Relaxed structures: NbW6CN6

The amount of As in NbW6CN6 was varied, by putting it in place of one N atom (site 4 of 6) in cells of 56 and 14 atoms. In each cell the atoms and the lattice relaxed.

NbW6CN6 (P3m1), relaxed in PBEsol:
{"group": "P3m1", "cell": {"a": 2.867, "c": 19.994}, "sites": [["C", "1a", 0, 0, 0.8574], ["N", "1a", 0, 0, 0.1414], ["N", "1a", 0, 0, 0.2857], ["N", "1a", 0, 0, 0.4299], ["N", "1a", 0, 0, 0.5696], ["N", "1a", 0, 0, 0.7175], ["N", "1a", 0, 0, 0.9985], ["Nb", "1b", "1/3", "2/3", 0.6433], ["W", "1b", "1/3", "2/3", 0.0709], ["W", "1b", "1/3", "2/3", 0.2139], ["W", "1b", "1/3", "2/3", 0.3569], ["W", "1b", "1/3", "2/3", 0.4998], ["W", "1b", "1/3", "2/3", 0.7873], ["W", "1b", "1/3", "2/3", 0.9279]]}

NbW6CN6 (P3m1), relaxed in r2SCAN+rVV10:
{"group": "P3m1", "cell": {"a": 2.872, "c": 20.066}, "sites": [["C", "1a", 0, 0, 0.8576], ["N", "1a", 0, 0, 0.1413], ["N", "1a", 0, 0, 0.2857], ["N", "1a", 0, 0, 0.4298], ["N", "1a", 0, 0, 0.5692], ["N", "1a", 0, 0, 0.7179], ["N", "1a", 0, 0, 0.9985], ["Nb", "1b", "1/3", "2/3", 0.6434], ["W", "1b", "1/3", "2/3", 0.0709], ["W", "1b", "1/3", "2/3", 0.2138], ["W", "1b", "1/3", "2/3", 0.3568], ["W", "1b", "1/3", "2/3", 0.4997], ["W", "1b", "1/3", "2/3", 0.7876], ["W", "1b", "1/3", "2/3", 0.9278]]}

NbW6CN6 (P3m1), relaxed in HSE06:
{"group": "P3m1", "cell": {"a": 2.867, "c": 19.958}, "sites": [["C", "1a", 0, 0, 0.8575], ["N", "1a", 0, 0, 0.1413], ["N", "1a", 0, 0, 0.2853], ["N", "1a", 0, 0, 0.4306], ["N", "1a", 0, 0, 0.5696], ["N", "1a", 0, 0, 0.7177], ["N", "1a", 0, 0, 0.9981], ["Nb", "1b", "1/3", "2/3", 0.6434], ["W", "1b", "1/3", "2/3", 0.071], ["W", "1b", "1/3", "2/3", 0.2141], ["W", "1b", "1/3", "2/3", 0.3563], ["W", "1b", "1/3", "2/3", 0.4999], ["W", "1b", "1/3", "2/3", 0.7873], ["W", "1b", "1/3", "2/3", 0.928]]}

As substituting for N (site 4 of 6) in NbW6CN6 (P3m1), 4.17% As, relaxed in r2SCAN (doubtful: the cells may differ in a second way, such as a distortion that only some of them made, so their differences needn't come from the stated change):
{"group": "P3m1", "cell": {"a": 5.75, "c": 21.174}, "sites": [["As", "1a", 0, 0, 0.4257], ["C", "1a", 0, 0, 0.8588], ["C", "3d", 0.0001, 0.5, 0.8587], ["N", "1a", 0, 0, 0.1294], ["N", "1a", 0, 0, 0.2622], ["N", "1a", 0, 0, 0.5824], ["N", "1a", 0, 0, 0.7257], ["N", "1a", 0, 0, 0.9939], ["N", "3d", 0.0012, 0.5006, 0.7262], ["N", "3d", 0.0078, 0.5039, 0.2579], ["N", "3d", 0.5, 0, 0.129], ["N", "3d", 0.5, 0.0001, 0.9933], ["N", "3d", 0.5005, 0.001, 0.5874], ["N", "3d", 0.5079, 0.0157, 0.4622], ["Nb", "1c", "2/3", "1/3", 0.6572], ["Nb", "3d", 0.1664, 0.3327, 0.6553], ["W", "1c", "2/3", "1/3", 0.0626], ["W", "1c", "2/3", "1/3", 0.1994], ["W", "1c", "2/3", "1/3", 0.3883], ["W", "1c", "2/3", "1/3", 0.5238], ["W", "1c", "2/3", "1/3", 0.7929], ["W", "1c", "2/3", "1/3", 0.926], ["W", "3d", 0.1629, 0.3258, 0.3288], ["W", "3d", 0.1668, 0.3336, 0.7923], ["W", "3d", 0.1668, 0.3336, 0.0609], ["W", "3d", 0.167, 0.3341, 0.9253], ["W", "3d", 0.1687, 0.3374, 0.5178], ["W", "3d", 0.1689, 0.3378, 0.1955]]}

As substituting for N (site 4 of 6) in NbW6CN6 (P3m1), 4.17% As, relaxed in PBEsol (doubtful: this method may have relaxed the cell to another structure than the given one):
{"group": "P3m1", "cell": {"a": 5.778, "c": 20.169}, "sites": [["As", "1a", 0, 0, 0.4255], ["C", "1a", 0, 0, 0.8583], ["C", "3d", 0, 0.5, 0.8584], ["N", "1a", 0, 0, 0.1371], ["N", "1a", 0, 0, 0.2737], ["N", "1a", 0, 0, 0.5738], ["N", "1a", 0, 0, 0.7199], ["N", "1a", 0, 0, 0.9978], ["N", "3d", 0.0003, 0.5001, 0.7201], ["N", "3d", 0.0009, 0.5004, 0.1386], ["N", "3d", 0.5001, 0.0002, 0.998], ["N", "3d", 0.502, 0.0039, 0.4368], ["N", "3d", 0.5029, 0.0057, 0.576], ["N", "3d", 0.5041, 0.0083, 0.2788], ["Nb", "1c", "2/3", "1/3", 0.6477], ["Nb", "3d", 0.1663, 0.3326, 0.6468], ["W", "1c", "2/3", "1/3", 0.0704], ["W", "1c", "2/3", "1/3", 0.2114], ["W", "1c", "2/3", "1/3", 0.3561], ["W", "1c", "2/3", "1/3", 0.5049], ["W", "1c", "2/3", "1/3", 0.7893], ["W", "1c", "2/3", "1/3", 0.9284], ["W", "3d", 0.1668, 0.3336, 0.7889], ["W", "3d", 0.1669, 0.3337, 0.9278], ["W", "3d", 0.1673, 0.3347, 0.0683], ["W", "3d", 0.1678, 0.3356, 0.209], ["W", "3d", 0.1762, 0.3524, 0.506], ["W", "3d", 0.1836, 0.3671, 0.3483]]}

As substituting for N (site 4 of 6) in NbW6CN6 (P3m1), 4.17% As, relaxed in r2SCAN+rVV10 (doubtful: the cells may differ in a second way, such as a distortion that only some of them made, so their differences needn't come from the stated change):
{"group": "P3m1", "cell": {"a": 5.738, "c": 21.12}, "sites": [["As", "1a", 0, 0, 0.4256], ["C", "1a", 0, 0, 0.8587], ["C", "3d", 0, 0.5, 0.8587], ["N", "1a", 0, 0, 0.1297], ["N", "1a", 0, 0, 0.2626], ["N", "1a", 0, 0, 0.5822], ["N", "1a", 0, 0, 0.7255], ["N", "1a", 0, 0, 0.9938], ["N", "3d", 0.0012, 0.5006, 0.726], ["N", "3d", 0.0076, 0.5038, 0.2585], ["N", "3d", 0.5, 0, 0.9935], ["N", "3d", 0.5, 0, 0.1293], ["N", "3d", 0.5005, 0.001, 0.5871], ["N", "3d", 0.5077, 0.0153, 0.4615], ["Nb", "1c", "2/3", "1/3", 0.657], ["Nb", "3d", 0.1663, 0.3327, 0.6551], ["W", "1c", "2/3", "1/3", 0.0628], ["W", "1c", "2/3", "1/3", 0.1998], ["W", "1c", "2/3", "1/3", 0.3875], ["W", "1c", "2/3", "1/3", 0.5233], ["W", "1c", "2/3", "1/3", 0.7928], ["W", "1c", "2/3", "1/3", 0.9261], ["W", "3d", 0.1633, 0.3267, 0.3292], ["W", "3d", 0.1665, 0.3331, 0.0612], ["W", "3d", 0.1668, 0.3336, 0.7922], ["W", "3d", 0.1669, 0.3338, 0.9254], ["W", "3d", 0.1687, 0.3374, 0.1959], ["W", "3d", 0.1687, 0.3375, 0.5174]]}

As substituting for N (site 4 of 6) in NbW6CN6 (P3m1), 4.17% As, relaxed in HSE06 (doubtful: the cells may differ in a second way, such as a distortion that only some of them made, so their differences needn't come from the stated change):
{"group": "P3m1", "cell": {"a": 5.726, "c": 21.061}, "sites": [["As", "1a", 0, 0, 0.4271], ["C", "1a", 0, 0, 0.8587], ["C", "3d", 0.5, 0, 0.8587], ["N", "1a", 0, 0, 0.1287], ["N", "1a", 0, 0, 0.2617], ["N", "1a", 0, 0, 0.5832], ["N", "1a", 0, 0, 0.7257], ["N", "1a", 0, 0, 0.9937], ["N", "3d", 0, 0.5, 0.9931], ["N", "3d", 0.0012, 0.5006, 0.7262], ["N", "3d", 0.0083, 0.5041, 0.2574], ["N", "3d", 0.5002, 0.0003, 0.1286], ["N", "3d", 0.5006, 0.0013, 0.5879], ["N", "3d", 0.5081, 0.0162, 0.4625], ["Nb", "1c", "2/3", "1/3", 0.6574], ["Nb", "3d", 0.1664, 0.3328, 0.6556], ["W", "1c", "2/3", "1/3", 0.0627], ["W", "1c", "2/3", "1/3", 0.1991], ["W", "1c", "2/3", "1/3", 0.3882], ["W", "1c", "2/3", "1/3", 0.5242], ["W", "1c", "2/3", "1/3", 0.7927], ["W", "1c", "2/3", "1/3", 0.9263], ["W", "3d", 0.1615, 0.323, 0.3284], ["W", "3d", 0.167, 0.334, 0.0607], ["W", "3d", 0.167, 0.334, 0.7922], ["W", "3d", 0.1673, 0.3345, 0.9254], ["W", "3d", 0.1688, 0.3376, 0.1951], ["W", "3d", 0.1688, 0.3377, 0.5183]]}

As substituting for N (site 4 of 6) in NbW6CN6 (P3m1), 16.7% As, relaxed in r2SCAN:
14
Lattice="2.9164 0 0 -1.4582 2.5256 0 0 0 20.9578" pbc="T T T"
W 0 0 1.355
N 1.458 0.842 2.752
W 0 0 4.189
N 1.458 0.842 5.545
W 0 0 6.996
As 1.458 0.842 8.973
W 0 0 10.932
N 1.458 0.842 12.339
Nb 0 0 13.778
N 1.458 0.842 15.272
W 0 0 16.659
C 1.458 0.842 18.058
W 0 0 19.458
N 1.458 0.842 20.877

As substituting for N (site 4 of 6) in NbW6CN6 (P3m1), 16.7% As, relaxed in PBEsol:
14
Lattice="2.9006 0 0 -1.4503 2.512 0 0 0 20.9052" pbc="T T T"
W 0 0 1.346
N 1.45 0.837 2.743
W 0 0 4.17
N 1.45 0.837 5.533
W 0 0 6.968
As 1.45 0.837 8.953
W 0 0 10.92
N 1.45 0.837 12.32
Nb 0 0 13.752
N 1.45 0.837 15.231
W 0 0 16.614
C 1.45 0.837 18.01
W 0 0 19.41
N 1.45 0.837 20.818

As substituting for N (site 4 of 6) in NbW6CN6 (P3m1), 16.7% As, relaxed in r2SCAN+rVV10:
14
Lattice="2.9096 0 0 -1.4548 2.5198 0 0 0 20.9311" pbc="T T T"
W 0 0 1.353
N 1.455 0.84 2.751
W 0 0 4.183
N 1.455 0.84 5.541
W 0 0 6.988
As 1.455 0.84 8.961
W 0 0 10.916
N 1.455 0.84 12.322
Nb 0 0 13.76
N 1.455 0.84 15.251
W 0 0 16.637
C 1.455 0.84 18.034
W 0 0 19.434
N 1.455 0.84 20.852

As substituting for N (site 4 of 6) in NbW6CN6 (P3m1), 16.7% As, relaxed in HSE06:
14
Lattice="2.9022 0 0 -1.4511 2.5133 0 0 0 20.8626" pbc="T T T"
W 0 0 1.351
N 1.451 0.838 2.739
W 0 0 4.165
N 1.451 0.838 5.517
W 0 0 6.95
As 1.451 0.838 8.932
W 0 0 10.893
N 1.451 0.838 12.294
Nb 0 0 13.72
N 1.451 0.838 15.201
W 0 0 16.581
C 1.451 0.838 17.975
W 0 0 19.373
N 1.451 0.838 20.777
